Computed properties of Ta3Nb2Si5 (Immm)

This crystal was built from Ta3Nb2C5 (Immm; itself made from TaC by substitution) by replacing C by Si.

Structure relaxed by PBEsol in the program VASP. Also run on that structure: r2SCAN (VASP). Relaxed separately: the machine-learned potential PET-MAD-S 1.6.

Computing times, on virtual CPUs of a shared server
Method | k-points | One run
PBEsol (VASP) | 9×9×9 | 3.2 min on 4 CPUs
r2SCAN (VASP) | 9×9×9 | 3.4 min on 12 CPUs
PET-MAD-S 1.6 | n/a | under 1 s on 1 CPU
One run is the wall time to compute the 10-atom cell from scratch, at fixed geometry with those k-points, plus any analysis of its bands, orbitals and charges, which differs between methods.

A machine-learned potential finds that this structure, once disturbed, distorts and gains at least 210 meV per atom. The density of states is a broadened average over interpolated bands, and can be 20% or more from the value at the Fermi level itself.

Method | Formation energy (eV/atom) | Volume per atom (Å³) | Density of states within 0.4 eV of E_F (states/eV per atom)
PBEsol | −0.152 | 16.59 | 0.62
PET-MAD-S 1.6 | −0.146 | 16.74 | n/a
r2SCAN | n/a | n/a | 0.57

It has no band gap in PBEsol, and the states at the Fermi level are mainly Ta d and Nb d.

At 0 K, PET-MAD-S 1.6 finds it unstable, with imaginary vibration at the zone centre (down to 83i cm⁻¹).

The crystal is orthorhombic (Immm). Its primitive cell in POSCAR format:
Ta3Nb2Si5
1.0
-3.6128 0 0
0 5.1009 0
1.8064 -2.5504 -9.0032
Si Nb Ta
5 2 3
Direct
0.9002 0.4002 0.8003
0.2996 0.7996 0.5992
0.7004 0.2004 0.4008
0.0998 0.5998 0.1997
0.5 0 0
0.1003 0.1003 0.2006
0.8997 0.8997 0.7994
0.5 0.5 0
0.3006 0.3006 0.6012
0.6994 0.6994 0.3988